Relaxed structures from a DFT study of interstitial Mn in ZrO2 (Pca21)

They can include metastable forms and reference structures, such as a clean host or a free molecule. Learned potentials proposed many of the starting structures, and made any amorphous part.

A periodic cell (MnO64Zr32, charge +2, atomic moments summing to 4.7 μB), relaxed in r2SCAN:
97
Lattice="10.5722 0 0 5.2861 -10.1442 0 5.2861 0 -10.1948" pbc="T T T"
Zr 10.678 -8.94 -10.177
Zr 10.711 -3.839 -10.189
Zr 8.079 -1.279 -10.167
Mn 13.801 -8.571 -10.042
O 14.706 -9.95 -8.912
O 19.965 -9.964 -8.894
O 17.276 -5.251 -8.917
O 11.975 -5.204 -8.903
O 9.351 -4.873 -8.915
O 14.623 -4.86 -8.928
O 6.762 -0.155 -8.884
O 12.081 -0.178 -8.908
O 11.278 -7.947 -8.355
O 16.629 -7.946 -8.384
O 8.654 -7.263 -8.389
O 13.866 -7.284 -8.429
O 6.027 -2.865 -8.398
O 11.292 -2.849 -8.37
O 8.651 -2.205 -8.378
O 13.947 -2.191 -8.353
Zr 15.686 -6.273 -7.676
Zr 18.391 -8.945 -7.597
Zr 10.4 -6.254 -7.635
Zr 7.764 -3.904 -7.636
Zr 13.045 -3.852 -7.608
Zr 5.141 -1.197 -7.636
Zr 10.417 -1.191 -7.624
Zr 12.988 -8.956 -7.453
O 6.485 -5.286 -6.38
O 11.787 -5.266 -6.359
O 9.134 -4.898 -6.363
O 14.437 -4.895 -6.381
O 11.783 -0.189 -6.373
O 9.146 -9.977 -6.341
O 14.407 -10.001 -6.342
O 6.471 -0.184 -6.326
O 15.091 -7.316 -5.918
O 7.213 -7.971 -5.795
O 9.836 -7.281 -5.834
O 7.208 -2.9 -5.822
O 12.495 -2.899 -5.802
O 4.567 -2.212 -5.83
O 9.853 -2.213 -5.826
O 12.456 -7.949 -5.742
Zr 15.997 -8.968 -5.13
Zr 8.078 -6.257 -5.095
Zr 13.382 -6.233 -5.1
Zr 5.438 -3.907 -5.113
Zr 10.711 -3.906 -5.09
Zr 8.083 -1.223 -5.071
Zr 13.377 -1.213 -5.101
Zr 10.687 -8.958 -5.049
O 9.319 -9.97 -3.804
O 14.645 -9.964 -3.817
O 6.697 -5.26 -3.82
O 11.978 -5.288 -3.814
O 9.339 -4.9 -3.818
O 14.629 -4.894 -3.828
O 6.698 -0.194 -3.817
O 11.969 -0.219 -3.84
O 5.987 -7.952 -3.33
O 8.654 -7.278 -3.279
O 13.949 -7.268 -3.306
O 6 -2.866 -3.286
O 11.277 -2.895 -3.266
O 3.359 -2.199 -3.269
O 8.654 -2.176 -3.255
O 11.273 -7.987 -3.212
Zr 7.719 -8.977 -2.67
Zr 13.101 -8.982 -2.604
Zr 5.126 -6.262 -2.551
Zr 7.753 -3.861 -2.591
Zr 13.044 -3.905 -2.578
Zr 5.122 -1.187 -2.558
Zr 10.413 -6.273 -2.55
Zr 10.437 -1.179 -2.54
O 9.143 -9.918 -1.26
O 14.46 -9.942 -1.263
O 11.799 -5.283 -1.266
O 6.489 -5.189 -1.284
O 3.868 -4.855 -1.276
O 9.184 -4.824 -1.302
O 6.594 -0.249 -1.288
O 1.242 -0.123 -1.256
O 12.58 -7.935 -0.77
O 7.12 -7.772 -0.843
O 1.943 -2.902 -0.751
O 4.574 -7.233 -0.73
O 7.255 -2.912 -0.698
O 9.914 -2.166 -0.705
O 4.591 -2.146 -0.721
O 9.84 -7.278 -0.642
Zr 11.058 -9.001 -0.001
Zr 13.403 -6.207 0.001
Zr 8.04 -5.962 -0.033
Zr 10.764 -3.887 -0.009
Zr 8.15 -1.225 -0.004

A periodic cell (MnO64Zr32, charge +4, atomic moments summing to 2.9 μB), relaxed in r2SCAN:
97
Lattice="10.5722 0 0 5.2861 -10.1442 0 5.2861 0 -10.1948" pbc="T T T"
Zr 16.53 -8.949 -10.16
Zr 18.713 -6.171 -10.187
Zr 8.049 -1.374 -10.178
Zr 13.486 -1.249 -10.175
Zr 10.7 -8.923 -10.121
Mn 13.851 -8.718 -9.973
O 12.556 -9.8 -9.136
O 14.982 -9.848 -8.994
O 11.986 -5.203 -8.897
O 17.308 -5.168 -8.9
O 14.649 -4.932 -8.915
O 9.365 -4.831 -8.901
O 12.288 -0.094 -8.867
O 20.199 -10.086 -8.839
O 13.859 -7.405 -8.623
O 6.143 -2.669 -8.567
O 8.705 -7.297 -8.469
O 16.733 -7.848 -8.394
O 11.33 -2.808 -8.421
O 13.994 -2.287 -8.372
O 8.679 -2.131 -8.389
O 11.285 -7.904 -8.254
Zr 15.74 -6.249 -7.668
Zr 10.377 -6.245 -7.626
Zr 7.795 -3.852 -7.642
Zr 13.027 -3.877 -7.597
Zr 10.459 -1.176 -7.635
Zr 18.454 -8.879 -7.498
Zr 5.092 -1.324 -7.477
Zr 13.05 -8.741 -7.24
O 14.393 -10.042 -6.373
O 6.469 -5.276 -6.372
O 14.444 -4.918 -6.367
O 11.742 -0.161 -6.351
O 6.461 -0.107 -6.44
O 9.086 -10.037 -6.262
O 11.763 -5.274 -6.342
O 9.093 -4.901 -6.345
O 14.849 -7.463 -6.135
O 9.706 -7.361 -5.891
O 7.085 -2.828 -5.928
O 9.803 -2.251 -5.899
O 17.658 -7.91 -5.801
O 12.446 -2.896 -5.835
O 4.483 -2.26 -5.761
O 12.332 -7.89 -5.59
Zr 15.947 -8.972 -5.126
Zr 8.061 -6.252 -5.066
Zr 13.356 -6.187 -5.052
Zr 5.428 -3.936 -5.077
Zr 10.673 -3.896 -5.087
Zr 8.059 -1.234 -5.112
Zr 10.612 -8.989 -5.028
Zr 13.292 -1.245 -5.032
O 6.657 -0.225 -3.865
O 14.6 -9.976 -3.834
O 11.935 -5.306 -3.793
O 6.68 -5.242 -3.812
O 9.333 -4.927 -3.81
O 14.596 -4.891 -3.82
O 11.913 -0.198 -3.836
O 9.281 -9.987 -3.728
O 13.971 -7.289 -3.351
O 5.972 -7.934 -3.317
O 8.634 -7.296 -3.27
O 5.994 -2.874 -3.284
O 11.28 -2.871 -3.321
O 8.638 -2.219 -3.344
O 11.227 -8.033 -3.172
O 3.336 -2.203 -3.228
Zr 7.676 -8.989 -2.655
Zr 13.086 -8.999 -2.635
Zr 10.412 -6.298 -2.561
Zr 7.773 -3.867 -2.569
Zr 13.012 -3.913 -2.58
Zr 5.105 -6.254 -2.538
Zr 5.135 -1.222 -2.55
Zr 10.398 -1.177 -2.543
O 6.504 -5.224 -1.278
O 9.186 -4.906 -1.294
O 3.868 -4.846 -1.276
O 1.151 -0.157 -1.253
O 6.582 -0.248 -1.283
O 8.988 -9.885 -1.168
O 14.425 -9.937 -1.236
O 11.765 -5.312 -1.246
O 12.652 -7.858 -0.856
O 12.473 -2.938 -0.808
O 9.861 -2.243 -0.798
O 7.259 -7.86 -0.748
O 4.658 -7.209 -0.714
O 7.241 -2.902 -0.728
O 4.559 -2.139 -0.724
O 9.792 -7.465 -0.572
Zr 8.031 -5.998 -0.029
Zr 10.745 -3.898 -0.02
Zr 5.449 -3.839 -0.006

A periodic cell (MnO64Zr32, atomic moments summing to 0.9 μB), relaxed in r2SCAN:
97
Lattice="10.5722 0 0 5.2861 -10.1442 0 5.2861 0 -10.1948" pbc="T T T"
Zr 13.384 -6.268 -10.193
Zr 8.049 -1.184 -10.178
Zr 13.422 -1.143 -10.167
O 14.639 -9.946 -8.919
O 19.944 -9.944 -8.898
O 12.001 -5.237 -8.934
O 17.29 -5.245 -8.923
O 9.366 -4.862 -8.927
O 14.647 -4.881 -8.917
O 6.707 -0.164 -8.907
O 12 -0.152 -8.918
O 11.31 -2.848 -8.454
O 11.288 -7.923 -8.376
O 16.567 -7.935 -8.381
O 8.635 -7.245 -8.377
O 13.923 -7.25 -8.371
O 6.012 -2.862 -8.399
O 8.633 -2.172 -8.365
O 13.953 -2.205 -8.368
Zr 10.411 -6.24 -7.658
Zr 15.704 -6.242 -7.652
Zr 7.767 -3.877 -7.654
Zr 13.052 -3.88 -7.655
Zr 10.425 -1.175 -7.688
Zr 13.049 -8.939 -7.649
Zr 18.342 -8.943 -7.647
Zr 5.127 -1.183 -7.636
O 9.14 -9.956 -6.376
O 14.444 -9.933 -6.384
O 6.502 -5.247 -6.379
O 11.777 -5.248 -6.377
O 9.138 -4.887 -6.372
O 14.43 -4.873 -6.375
O 6.5 -0.171 -6.368
O 11.781 -0.178 -6.379
O 7.194 -2.864 -5.861
O 12.481 -2.873 -5.859
O 9.872 -2.198 -5.907
O 7.212 -7.959 -5.823
O 12.499 -7.942 -5.829
O 9.856 -7.284 -5.844
O 15.152 -7.254 -5.833
O 4.565 -2.181 -5.826
Zr 8.121 -1.181 -5.164
Zr 10.726 -8.959 -5.101
Zr 16.005 -8.964 -5.106
Zr 8.093 -6.272 -5.115
Zr 13.381 -6.244 -5.12
Zr 5.448 -3.871 -5.103
Zr 10.717 -3.875 -5.102
Zr 13.346 -1.172 -5.132
O 14.64 -9.991 -3.83
O 9.29 -9.912 -3.84
O 6.685 -5.301 -3.85
O 11.999 -5.269 -3.829
O 9.38 -4.954 -3.84
O 14.637 -4.878 -3.827
O 6.743 -0.221 -3.805
O 11.971 -0.197 -3.826
O 8.726 -2.351 -3.472
O 5.972 -7.966 -3.271
O 11.282 -7.968 -3.292
O 8.622 -7.256 -3.266
O 13.939 -7.258 -3.31
O 6.003 -2.878 -3.276
O 11.272 -2.893 -3.283
O 3.294 -2.225 -3.346
Zr 7.736 -8.953 -2.566
Zr 5.114 -6.251 -2.565
Zr 10.421 -6.282 -2.55
Zr 7.793 -4.009 -2.574
Zr 13.038 -3.904 -2.567
Zr 13.073 -8.924 -2.536
Zr 4.932 -1.174 -2.521
Zr 10.396 -1.19 -2.538
Mn 7.292 -1.545 -2.388
O 6.512 -5.277 -1.275
O 11.792 -5.264 -1.279
O 3.864 -4.873 -1.281
O 9.168 -4.899 -1.262
O 1.206 -0.19 -1.272
O 6.472 -0.171 -1.279
O 9.087 -9.932 -1.241
O 14.482 -9.861 -1.237
O 7.214 -2.828 -0.834
O 7.208 -7.943 -0.728
O 12.492 -7.926 -0.737
O 9.857 -7.271 -0.728
O 4.571 -7.233 -0.727
O 1.927 -2.882 -0.744
O 4.524 -2.192 -0.714
O 9.884 -2.186 -0.731
Zr 10.723 -8.953 0.001
Zr 5.454 -8.936 -0.006
Zr 13.38 -6.24 -0.008
Zr 5.446 -3.885 -0.031
Zr 10.737 -3.886 -0.009

A periodic cell (MnO64Zr32, charge -3), relaxed in r2SCAN:
97
Lattice="10.5722 0 0 5.2861 -10.1442 0 5.2861 0 -10.1948" pbc="T T T"
Zr 13.398 -6.255 -10.157
O 14.656 -9.944 -8.952
O 19.891 -9.882 -9.007
O 11.987 -0.191 -9.007
O 6.736 -0.146 -9.001
O 12.068 -5.219 -8.876
O 17.312 -5.248 -8.929
O 9.392 -4.869 -8.922
O 14.702 -4.876 -8.885
O 6.048 -2.848 -8.451
O 13.9 -2.165 -8.526
O 11.294 -7.917 -8.413
O 16.556 -7.938 -8.429
O 13.948 -7.257 -8.361
O 8.633 -7.222 -8.381
O 11.305 -2.886 -8.344
O 8.644 -2.155 -8.346
Zr 13.064 -8.962 -7.68
Zr 18.322 -8.958 -7.725
Zr 7.752 -3.87 -7.665
Zr 5.1 -1.156 -7.707
Zr 10.452 -1.166 -7.691
Zr 15.724 -6.252 -7.606
Zr 10.424 -6.237 -7.645
Zr 13.132 -3.808 -7.576
O 9.114 -9.851 -6.486
O 11.814 -0.156 -6.456
O 6.601 -0.144 -6.48
O 14.514 -9.913 -6.412
O 11.78 -5.253 -6.357
O 6.538 -5.243 -6.38
O 14.389 -5.001 -6.361
O 9.151 -4.831 -6.371
O 14.98 -2.487 -6.234
O 7.205 -7.921 -5.863
O 12.5 -7.949 -5.853
O 9.831 -7.226 -5.862
O 9.921 -2.192 -5.861
O 15.166 -7.278 -5.792
O 12.521 -2.889 -5.765
O 7.18 -2.844 -5.846
Mn 5.741 -1.471 -5.283
Zr 10.684 -9.011 -5.122
Zr 16.077 -8.988 -5.148
Zr 13.361 -6.29 -5.099
Zr 8.103 -6.242 -5.131
Zr 10.764 -3.881 -5.113
Zr 8.217 -1.176 -5.118
Zr 13.648 -1.178 -5.068
Zr 5.437 -3.881 -4.944
O 6.653 -0.261 -3.933
O 11.979 -0.209 -3.872
O 14.642 -9.925 -3.847
O 9.229 -9.754 -3.759
O 6.709 -5.326 -3.799
O 11.971 -5.295 -3.816
O 9.35 -4.869 -3.827
O 14.57 -4.902 -3.773
O 5.99 -7.966 -3.264
O 11.295 -7.962 -3.27
O 8.623 -7.204 -3.257
O 8.625 -2.182 -3.274
O 13.929 -7.276 -3.245
O 11.249 -2.927 -3.245
O 3.265 -2.174 -3.162
O 5.948 -3.139 -2.924
Zr 5.098 -1.255 -2.666
Zr 7.746 -8.957 -2.573
Zr 13.036 -8.988 -2.61
Zr 10.395 -6.27 -2.57
Zr 10.448 -1.171 -2.604
Zr 5.13 -6.254 -2.547
Zr 7.786 -3.928 -2.518
Zr 13.032 -3.92 -2.541
O 6.539 -0.206 -1.368
O 9.168 -9.98 -1.285
O 14.478 -9.939 -1.344
O 11.797 -5.276 -1.271
O 3.875 -4.894 -1.254
O 1.243 -0.201 -1.315
O 6.547 -5.335 -1.223
O 9.176 -4.899 -1.243
O 9.905 -2.175 -0.776
O 7.259 -7.965 -0.7
O 12.54 -7.977 -0.746
O 4.6 -7.251 -0.719
O 9.88 -7.275 -0.739
O 1.959 -2.91 -0.714
O 7.293 -2.924 -0.676
O 4.606 -2.194 -0.65
Zr 10.74 -8.994 -0.077
Zr 8.117 -1.169 -0.09
Zr 5.477 -8.959 -0.042
Zr 13.391 -6.265 -0.004
Zr 5.504 -3.883 -0.007
Zr 10.75 -3.875 -0.004
Zr 2.841 -1.198 -0.029

A periodic cell (MnO128Zr64, charge +3, atomic moments summing to 1.9 μB), relaxed in r2SCAN:
193
Lattice="0 10.1442 10.1948 0 10.1442 -10.1948 -10.5722 10.1442 0" pbc="T T T"
O -1.065 10.253 -8.87
O -3.852 15.036 -8.919
O -6.489 15.427 -8.911
O -1.923 12.994 -8.412
O -7.166 18.111 -8.361
Zr -5.44 14.034 -7.651
Zr -2.799 11.348 -7.608
Zr -8.066 16.395 -7.642
Zr -0.226 8.863 -7.518
O -4.066 15.035 -6.365
O -6.717 15.405 -6.365
O -9.382 20.169 -6.448
O -6.717 20.395 -6.353
O -1.479 10.298 -6.319
O -8.699 17.442 -5.883
O -0.758 7.912 -5.789
O -3.379 12.335 -5.813
O -5.998 13.028 -5.824
O -0.762 13.013 -5.837
O -3.363 17.424 -5.842
O -6.001 18.064 -5.837
O -8.747 22.537 -5.637
Zr -2.543 8.939 -5.061
Zr -5.14 11.332 -5.091
Zr -7.759 14.02 -5.103
Zr -2.493 14.041 -5.094
Zr -10.41 16.353 -5.082
Zr -5.122 16.392 -5.096
Zr -7.769 19.064 -5.091
Zr -10.502 21.475 -5.062
O -9.164 20.092 -3.859
O -1.217 5.254 -3.806
O -3.889 9.955 -3.81
O -6.522 10.328 -3.78
O -1.246 10.306 -3.802
O -9.149 15.026 -3.821
O -3.878 15.012 -3.804
O -6.504 15.39 -3.824
O -1.233 15.398 -3.811
O -3.87 20.105 -3.814
O -6.508 20.476 -3.825
O -9.161 25.163 -3.809
O -1.934 7.951 -3.25
O -4.571 12.324 -3.253
O -7.204 13.014 -3.278
O -1.914 13.005 -3.307
O -9.844 17.412 -3.297
O -4.573 17.406 -3.274
O -7.205 18.098 -3.297
O -1.942 18.097 -3.271
O -7.194 23.166 -3.31
O -9.9 22.436 -3.21
Zr -8.14 11.312 -2.657
Zr -0.168 3.886 -2.551
Zr -5.443 8.935 -2.55
Zr -0.141 8.966 -2.557
Zr -2.77 11.315 -2.583
Zr -5.433 14.024 -2.573
Zr -8.092 16.427 -2.579
Zr -2.81 16.4 -2.554
Zr -8.087 21.468 -2.569
Zr -2.794 6.255 -2.539
Zr -0.161 14.018 -2.536
Zr -5.429 19.121 -2.547
O -1.414 5.259 -1.267
O -4.013 9.921 -1.272
O -1.391 10.344 -1.264
O -4.077 15.009 -1.254
O -9.355 15.065 -1.284
O -6.664 15.433 -1.303
O -1.418 15.417 -1.268
O -9.323 20.09 -1.286
O -4.059 20.104 -1.259
O -6.695 20.486 -1.277
O -9.345 25.172 -1.269
O -6.843 10.389 -1.189
O -8.612 12.45 -0.785
O -3.252 12.393 -0.8
O -3.353 22.502 -0.752
O -8.656 27.533 -0.794
O -0.665 2.894 -0.718
O -3.341 7.261 -0.725
O -6.002 7.976 -0.732
O -0.668 7.958 -0.736
O -0.668 13.06 -0.698
O -8.604 17.391 -0.722
O -3.339 17.408 -0.723
O -5.977 18.107 -0.731
O -0.72 18.089 -0.743
O -8.602 22.482 -0.739
O -5.98 23.183 -0.72
O -6.068 12.908 -0.647
Zr -7.799 14.274 -0.059
Zr -2.476 3.891 -0.004
Zr -5.099 6.247 -0.007
Zr -2.412 8.934 0.001
Zr -4.798 11.325 0.034
Zr -2.435 14.076 0.007
Zr -10.416 16.423 0.013
Zr -5.084 16.435 -0.005
Zr -7.747 19.114 -0.009
Zr -2.454 19.103 0.011
Zr -10.373 21.481 -0.013
Zr -5.105 21.48 0.007
Zr -7.761 24.18 -0.001
Zr -10.412 26.545 -0.029
Zr -7.77 8.791 0.056
Zr -10.424 11.359 0.06
Mn -7.282 11.586 0.219
O -8.634 10.449 1.075
O -6.218 10.347 1.245
O -1.213 5.255 1.281
O -3.677 9.991 1.318
O -1.128 10.336 1.299
O -3.833 15.049 1.285
O -9.13 15.063 1.289
O -6.495 15.368 1.27
O -1.18 15.436 1.297
O -9.097 20.116 1.275
O -3.792 20.127 1.296
O -6.466 20.473 1.285
O -9.136 25.236 1.285
O -7.266 12.889 1.585
O -9.734 27.754 1.67
O -4.538 7.288 1.789
O -1.88 7.928 1.807
O -4.458 12.402 1.799
O -1.886 13.042 1.807
O -9.835 17.417 1.824
O -4.565 17.41 1.826
O -7.198 18.093 1.824
O -1.929 18.066 1.844
O -9.82 22.504 1.814
O -4.565 22.485 1.832
O -7.208 23.188 1.825
O -9.876 12.368 1.929
Zr -2.79 6.26 2.544
Zr -0.129 8.962 2.549
Zr -5.404 14.044 2.521
Zr -0.141 14.028 2.544
Zr -5.43 19.113 2.549
Zr -8.068 21.48 2.546
Zr -0.176 3.903 2.564
Zr -5.374 8.947 2.573
Zr -2.709 11.364 2.602
Zr -8.085 16.437 2.576
Zr -2.8 16.385 2.56
Zr -8.056 11.497 2.909
O -1.433 5.265 3.839
O -4.063 9.982 3.845
O -9.348 15.024 3.841
O -4.091 14.991 3.827
O -6.684 15.38 3.819
O -1.427 15.389 3.847
O -9.34 20.101 3.822
O -4.092 20.097 3.848
O -6.708 20.476 3.846
O -9.345 25.18 3.825
O -1.411 10.315 3.857
O -6.212 12.847 4.109
O -0.741 12.994 4.344
O -0.706 7.95 4.378
O -3.401 12.368 4.379
O -8.635 17.394 4.387
O -3.367 17.381 4.376
O -6.004 18.088 4.364
O -8.645 22.471 4.388
Zr -2.476 8.945 5.118
Zr -5.123 11.319 5.101
Zr -2.482 14.03 5.117
Zr -7.759 14.109 5.137
Zr -10.433 16.404 5.111
Zr -5.124 16.401 5.087
Zr -7.76 19.095 5.088
Zr -10.421 21.458 5.081
O -1.22 10.339 6.401
O -3.86 15.048 6.376
O -6.501 15.398 6.369
O -9.168 20.078 6.354
O -4.574 12.357 6.877
O -1.926 13.03 6.93
O -9.867 17.406 6.922
O -4.574 17.431 6.909
O -7.209 18.096 6.922
O -9.863 22.482 6.904
Zr -8.095 16.392 7.624
Zr -0.164 8.966 7.665
Zr -2.8 11.319 7.651
Zr -5.436 14.029 7.666
O -4.058 15.037 8.925
O -6.705 15.414 8.922
O -9.414 20.149 8.935
O -1.446 10.354 8.969

A periodic cell (MnO128Zr64, charge +1, atomic moments summing to 1.9 μB), relaxed in r2SCAN:
193
Lattice="0 10.1442 10.1948 0 10.1442 -10.1948 -10.5722 10.1442 0" pbc="T T T"
O -1.228 10.336 -8.91
O -3.861 15.042 -8.92
O -6.502 15.411 -8.92
O -9.161 20.064 -8.882
O -1.946 13.035 -8.372
O -7.207 18.082 -8.361
Zr -5.448 14.039 -7.652
Zr -0.176 8.951 -7.644
Zr -2.809 11.335 -7.641
Zr -8.095 16.385 -7.643
O -1.438 10.329 -6.359
O -4.068 15.033 -6.369
O -6.712 15.404 -6.37
O -9.383 20.099 -6.328
O -0.72 7.945 -5.823
O -3.36 12.334 -5.816
O -5.996 13.027 -5.829
O -0.726 13.03 -5.826
O -8.636 17.404 -5.815
O -3.351 17.414 -5.823
O -5.992 18.09 -5.817
O -8.679 22.507 -5.785
Zr -2.49 8.955 -5.101
Zr -5.127 11.334 -5.096
Zr -7.764 14.036 -5.104
Zr -2.486 14.037 -5.102
Zr -10.414 16.398 -5.106
Zr -5.123 16.394 -5.097
Zr -7.769 19.094 -5.071
Zr -10.437 21.49 -5.074
O -1.21 5.265 -3.813
O -3.868 9.958 -3.825
O -6.512 10.335 -3.788
O -1.224 10.329 -3.815
O -9.149 15.033 -3.819
O -3.863 15.03 -3.817
O -6.507 15.405 -3.825
O -1.226 15.41 -3.816
O -9.145 20.113 -3.804
O -3.858 20.111 -3.808
O -6.497 20.486 -3.802
O -9.152 25.175 -3.821
O -1.932 7.962 -3.266
O -4.569 12.337 -3.272
O -7.206 13.028 -3.289
O -1.918 13.022 -3.291
O -9.857 17.429 -3.29
O -4.575 17.415 -3.271
O -7.211 18.117 -3.263
O -1.933 18.108 -3.261
O -7.213 23.18 -3.286
O -9.87 22.478 -3.249
Zr -8.128 11.338 -2.639
Zr -2.786 11.325 -2.58
Zr -5.44 14.031 -2.554
Zr -8.103 16.433 -2.582
Zr -2.808 16.403 -2.56
Zr -0.161 3.896 -2.548
Zr -2.795 6.265 -2.549
Zr -5.439 8.943 -2.546
Zr -0.151 8.98 -2.55
Zr -0.16 14.038 -2.548
Zr -5.434 19.122 -2.54
Zr -8.083 21.482 -2.547
O -1.423 5.269 -1.268
O -4.032 9.935 -1.279
O -1.41 10.351 -1.267
O -4.06 15.042 -1.269
O -9.359 15.09 -1.282
O -1.417 15.427 -1.27
O -6.676 15.487 -1.301
O -9.347 20.11 -1.263
O -4.064 20.118 -1.265
O -6.707 20.493 -1.262
O -9.349 25.18 -1.274
O -6.785 10.413 -1.196
O -3.299 12.384 -0.782
O -8.692 12.487 -0.83
O -0.71 2.888 -0.725
O -3.347 7.265 -0.721
O -5.998 7.975 -0.727
O -0.697 7.969 -0.73
O -6.008 13.057 -0.711
O -0.686 13.058 -0.71
O -8.626 17.417 -0.719
O -3.342 17.418 -0.726
O -5.974 18.135 -0.701
O -0.701 18.118 -0.707
O -8.627 22.486 -0.719
O -3.356 22.494 -0.729
O -5.993 23.185 -0.728
O -8.657 27.549 -0.747
Zr -2.484 3.896 -0.003
Zr -5.118 6.259 -0.002
Zr -7.788 8.88 0.038
Zr -2.453 8.957 -0.003
Zr -10.443 11.336 0.025
Zr -4.917 11.341 0.032
Zr -2.461 14.069 -0.006
Zr -7.769 14.239 -0.048
Zr -10.424 16.427 0.007
Zr -5.095 16.439 -0.01
Zr -7.762 19.119 0
Zr -2.483 19.121 0.003
Zr -10.402 21.487 0
Zr -5.124 21.485 0.001
Zr -7.764 24.189 -0.005
Zr -10.417 26.545 -0.005
Mn -7.355 11.645 0.233
O -1.215 5.262 1.28
O -3.789 9.964 1.312
O -6.451 10.316 1.296
O -1.189 10.336 1.289
O -3.861 15.04 1.28
O -9.148 15.055 1.285
O -6.508 15.423 1.273
O -1.218 15.416 1.282
O -9.133 20.114 1.281
O -3.862 20.11 1.283
O -6.499 20.491 1.289
O -9.151 25.175 1.275
O -7.261 12.956 1.695
O -4.568 7.278 1.82
O -1.912 7.944 1.813
O -9.9 12.321 1.848
O -4.528 12.359 1.838
O -1.923 13.031 1.811
O -9.857 17.421 1.826
O -4.572 17.413 1.83
O -7.221 18.113 1.837
O -1.936 18.1 1.827
O -9.855 22.482 1.837
O -4.578 22.486 1.825
O -7.221 23.182 1.824
O -9.857 27.549 1.824
Zr -2.8 6.26 2.546
Zr -0.151 8.968 2.549
Zr -5.441 14.046 2.535
Zr -0.16 14.033 2.542
Zr -5.445 19.118 2.543
Zr -0.167 3.889 2.551
Zr -5.425 8.951 2.577
Zr -2.758 11.344 2.585
Zr -8.099 16.433 2.566
Zr -2.802 16.405 2.553
Zr -8.082 21.48 2.552
Zr -8.144 11.287 2.663
O -1.43 5.263 3.829
O -4.068 9.969 3.844
O -1.419 10.323 3.843
O -9.36 15.038 3.83
O -4.083 15.017 3.818
O -6.712 15.393 3.811
O -1.43 15.401 3.831
O -9.348 20.1 3.825
O -4.075 20.103 3.831
O -6.708 20.477 3.843
O -9.356 25.17 3.827
O -6.714 10.306 3.862
O -6.032 12.996 4.3
O -0.709 7.956 4.376
O -3.351 12.338 4.397
O -0.723 13.017 4.354
O -8.638 17.404 4.385
O -3.357 17.398 4.376
O -6 18.093 4.371
O -8.635 22.471 4.388
Zr -2.48 8.955 5.113
Zr -5.128 11.333 5.103
Zr -7.771 14.049 5.098
Zr -2.48 14.039 5.103
Zr -10.426 16.403 5.1
Zr -5.124 16.401 5.085
Zr -7.762 19.101 5.092
Zr -10.42 21.469 5.077
O -1.214 10.341 6.388
O -3.86 15.051 6.373
O -6.505 15.411 6.365
O -9.159 20.092 6.361
O -4.574 12.354 6.912
O -1.928 13.043 6.927
O -9.868 17.412 6.925
O -4.579 17.428 6.917
O -7.221 18.107 6.93
O -9.868 22.49 6.886
Zr -2.801 11.341 7.645
Zr -5.445 14.043 7.647
Zr -8.1 16.398 7.63
Zr -0.161 8.968 7.658
O -1.435 10.344 8.936
O -4.068 15.042 8.922
O -6.709 15.422 8.918
O -9.369 20.162 8.928
